Relaxed structures: CdZn3O4

In CdZn3O4, every O atom was replaced by S or Se. Each began in the structure of CdZn3O4, and the atoms and the lattice relaxed within its symmetry.

CdZn3O4 (Amm2), relaxed in r2SCAN (our DFT code):
{"group": "Amm2", "cell": {"a": 3.306, "b": 7.843, "c": 8.267}, "sites": [["Cd", "2b", 0.5, 0, 0.818], ["O", "2a", 0, 0, 0.3154], ["O", "2a", 0, 0, 0.6575], ["O", "4e", 0.5, 0.1884, 0.0176], ["Zn", "2b", 0.5, 0, 0.1857], ["Zn", "4d", 0, 0.1808, 0.4942]]}

CdZn3O4 (Amm2), relaxed in AM05 (VASP):
{"group": "Amm2", "cell": {"a": 3.306, "b": 7.896, "c": 8.305}, "sites": [["Cd", "2b", 0.5, 0, 0.8185], ["O", "2a", 0, 0, 0.3161], ["O", "2a", 0, 0, 0.6571], ["O", "4e", 0.5, 0.1876, 0.0171], ["Zn", "2b", 0.5, 0, 0.1852], ["Zn", "4d", 0, 0.1805, 0.4944]]}

CdZn3S4 (Amm2), relaxed in r2SCAN (our DFT code):
{"group": "Amm2", "cell": {"a": 3.904, "b": 9.341, "c": 9.656}, "sites": [["Cd", "2b", 0.5, 0, 0.8253], ["S", "2a", 0, 0, 0.3114], ["S", "2a", 0, 0, 0.6694], ["S", "4e", 0.5, 0.1924, 0.0127], ["Zn", "2b", 0.5, 0, 0.1778], ["Zn", "4d", 0, 0.1739, 0.4953]]}

CdZn3Se4 (Amm2), relaxed in r2SCAN (our DFT code):
{"group": "Amm2", "cell": {"a": 4.098, "b": 9.824, "c": 10.108}, "sites": [["Cd", "2b", 0.5, 0, 0.8264], ["Se", "2a", 0, 0, 0.3114], ["Se", "2a", 0, 0, 0.671], ["Se", "4e", 0.5, 0.1922, 0.0118], ["Zn", "2b", 0.5, 0, 0.1766], ["Zn", "4d", 0, 0.1731, 0.4955]]}

CdZn3Se4 (Amm2), relaxed in AM05 (VASP):
{"group": "Amm2", "cell": {"a": 4.08, "b": 9.834, "c": 10.106}, "sites": [["Cd", "2b", 0.5, 0, 0.8257], ["Se", "2a", 0, 0, 0.3133], ["Se", "2a", 0, 0, 0.6696], ["Se", "4e", 0.5, 0.1903, 0.0114], ["Zn", "2b", 0.5, 0, 0.1774], ["Zn", "4d", 0, 0.1739, 0.4956]]}
